Relaxed structures: Nb2VSi2

One point defect at a time was put into Nb2VSi2: Si vacancy; Nb vacancy; C interstitial. The perfect cell has 30 atoms. Its lattice was held, and the atoms relaxed.

Nb2VSi2 (P4/mbm), relaxed in r2SCAN+SOC:
{"group": "P4/mbm", "cell": {"a": 6.506, "c": 3.538}, "sites": [["Nb", "4g", 0.1722, 0.6722, 0], ["Si", "4h", 0.1303, 0.3697, 0.5], ["V", "2b", 0, 0, 0.5]]}

A neutral Si vacancy in Nb2VSi2 (P4/mbm), 30-atom cell, relaxed in r2SCAN:
{"group": "Amm2", "cell": {"a": 10.614, "b": 9.201, "c": 9.201}, "sites": [["Nb", "2b", 0.5, 0, 0.3291], ["Nb", "2b", 0.5, 0, 0.6745], ["Nb", "4c", 0.1611, 0, 0.6746], ["Nb", "4c", 0.1631, 0, 0.3249], ["Nb", "4e", 0.5, 0.1731, 0.9981], ["Nb", "8f", 0.1664, 0.1733, 0.9994], ["Si", "2a", 0, 0, 0.1131], ["Si", "4c", 0.3293, 0, 0.8699], ["Si", "4c", 0.3339, 0, 0.1298], ["Si", "4d", 0, 0.1309, 0.5013], ["Si", "8f", 0.3309, 0.1289, 0.5033], ["V", "4d", 0, 0.249, 0.7504], ["V", "8f", 0.329, 0.2485, 0.2513]]}

A neutral Si vacancy in Nb2VSi2 (P4/mbm), 30-atom cell, relaxed in PBEsol:
{"group": "Amm2", "cell": {"a": 10.545, "b": 9.161, "c": 9.161}, "sites": [["Nb", "2b", 0.5, 0, 0.3297], ["Nb", "2b", 0.5, 0, 0.6738], ["Nb", "4c", 0.1604, 0, 0.6753], ["Nb", "4c", 0.1628, 0, 0.3253], ["Nb", "4e", 0.5, 0.1727, 0.9983], ["Nb", "8f", 0.1661, 0.1723, 0.9982], ["Si", "2a", 0, 0, 0.1135], ["Si", "4c", 0.33, 0, 0.8691], ["Si", "4c", 0.3337, 0, 0.1304], ["Si", "4d", 0, 0.1315, 0.5016], ["Si", "8f", 0.3307, 0.1296, 0.5035], ["V", "4d", 0, 0.2495, 0.7506], ["V", "8f", 0.3282, 0.2485, 0.2515]]}

A neutral Si vacancy in Nb2VSi2 (P4/mbm), 30-atom cell, relaxed in r2SCAN+SOC:
{"group": "Amm2", "cell": {"a": 10.615, "b": 9.201, "c": 9.201}, "sites": [["Nb", "2b", 0.5, 0, 0.3291], ["Nb", "2b", 0.5, 0, 0.6745], ["Nb", "4c", 0.1611, 0, 0.6746], ["Nb", "4c", 0.1631, 0, 0.3249], ["Nb", "4e", 0.5, 0.1731, 0.9981], ["Nb", "8f", 0.1664, 0.1733, 0.9994], ["Si", "2a", 0, 0, 0.1131], ["Si", "4c", 0.3293, 0, 0.8699], ["Si", "4c", 0.3339, 0, 0.1298], ["Si", "4d", 0, 0.1309, 0.5013], ["Si", "8f", 0.3309, 0.1289, 0.5033], ["V", "4d", 0, 0.249, 0.7504], ["V", "8f", 0.329, 0.2485, 0.2513]]}

A neutral Nb vacancy in Nb2VSi2 (P4/mbm), 30-atom cell, relaxed in r2SCAN:
{"group": "Amm2", "cell": {"a": 10.614, "b": 9.201, "c": 9.201}, "sites": [["Nb", "2a", 0, 0, 0.3236], ["Nb", "4c", 0.331, 0, 0.3289], ["Nb", "4c", 0.334, 0, 0.6736], ["Nb", "4d", 0, 0.1706, 0.0019], ["Nb", "8f", 0.3314, 0.1735, 0.9972], ["Si", "2b", 0.5, 0, 0.1312], ["Si", "2b", 0.5, 0, 0.872], ["Si", "4c", 0.15, 0, 0.8516], ["Si", "4c", 0.1688, 0, 0.1246], ["Si", "4e", 0.5, 0.13, 0.4998], ["Si", "8f", 0.1594, 0.127, 0.5098], ["V", "4e", 0.5, 0.2498, 0.7496], ["V", "8f", 0.1696, 0.2454, 0.2534]]}

A neutral Nb vacancy in Nb2VSi2 (P4/mbm), 30-atom cell, relaxed in PBEsol:
{"group": "Amm2", "cell": {"a": 10.545, "b": 9.161, "c": 9.161}, "sites": [["Nb", "2a", 0, 0, 0.3242], ["Nb", "4c", 0.3301, 0, 0.3296], ["Nb", "4c", 0.3343, 0, 0.6733], ["Nb", "4d", 0, 0.1698, 0.002], ["Nb", "8f", 0.3309, 0.1728, 0.9967], ["Si", "2b", 0.5, 0, 0.1321], ["Si", "2b", 0.5, 0, 0.8717], ["Si", "4c", 0.1479, 0, 0.8483], ["Si", "4c", 0.1687, 0, 0.1247], ["Si", "4e", 0.5, 0.1309, 0.4997], ["Si", "8f", 0.1588, 0.1275, 0.5109], ["V", "4e", 0.5, 0.2496, 0.7496], ["V", "8f", 0.1694, 0.2446, 0.2539]]}

A neutral Nb vacancy in Nb2VSi2 (P4/mbm), 30-atom cell, relaxed in r2SCAN+SOC:
{"group": "Amm2", "cell": {"a": 10.615, "b": 9.201, "c": 9.201}, "sites": [["Nb", "2a", 0, 0, 0.3236], ["Nb", "4c", 0.331, 0, 0.3289], ["Nb", "4c", 0.334, 0, 0.6736], ["Nb", "4d", 0, 0.1706, 0.0019], ["Nb", "8f", 0.3314, 0.1735, 0.9972], ["Si", "2b", 0.5, 0, 0.1312], ["Si", "2b", 0.5, 0, 0.872], ["Si", "4c", 0.1499, 0, 0.8515], ["Si", "4c", 0.1688, 0, 0.1246], ["Si", "4e", 0.5, 0.13, 0.4998], ["Si", "8f", 0.1594, 0.127, 0.5098], ["V", "4e", 0.5, 0.2498, 0.7496], ["V", "8f", 0.1696, 0.2454, 0.2534]]}

A neutral C interstitial in Nb2VSi2 (P4/mbm), 30-atom cell, relaxed in r2SCAN:
{"group": "P4/m", "cell": {"a": 6.506, "c": 10.614}, "sites": [["C", "1a", 0, 0, 0], ["Nb", "4j", 0.167, 0.6779, 0], ["Nb", "8l", 0.1722, 0.6711, 0.3349], ["Si", "4k", 0.1296, 0.3695, 0.5], ["Si", "8l", 0.1356, 0.3759, 0.1695], ["V", "1b", 0, 0, 0.5], ["V", "1d", 0.5, 0.5, 0.5], ["V", "2g", 0, 0, 0.1785], ["V", "2h", 0.5, 0.5, 0.1623]]}

A neutral C interstitial in Nb2VSi2 (P4/mbm), 30-atom cell, relaxed in PBEsol:
{"group": "P4/m", "cell": {"a": 6.478, "c": 10.545}, "sites": [["C", "1a", 0, 0, 0], ["Nb", "4j", 0.1651, 0.6796, 0], ["Nb", "8l", 0.1716, 0.6706, 0.3348], ["Si", "4k", 0.1304, 0.369, 0.5], ["Si", "8l", 0.1363, 0.3755, 0.1695], ["V", "1b", 0, 0, 0.5], ["V", "1d", 0.5, 0.5, 0.5], ["V", "2g", 0, 0, 0.1807], ["V", "2h", 0.5, 0.5, 0.1622]]}

A neutral C interstitial in Nb2VSi2 (P4/mbm), 30-atom cell, relaxed in r2SCAN+SOC:
{"group": "P4/m", "cell": {"a": 6.506, "c": 10.615}, "sites": [["C", "1a", 0, 0, 0], ["Nb", "4j", 0.1669, 0.6779, 0], ["Nb", "8l", 0.1722, 0.671, 0.3349], ["Si", "4k", 0.1295, 0.3695, 0.5], ["Si", "8l", 0.1356, 0.3759, 0.1695], ["V", "1b", 0, 0, 0.5], ["V", "1d", 0.5, 0.5, 0.5], ["V", "2g", 0, 0, 0.1785], ["V", "2h", 0.5, 0.5, 0.1623]]}
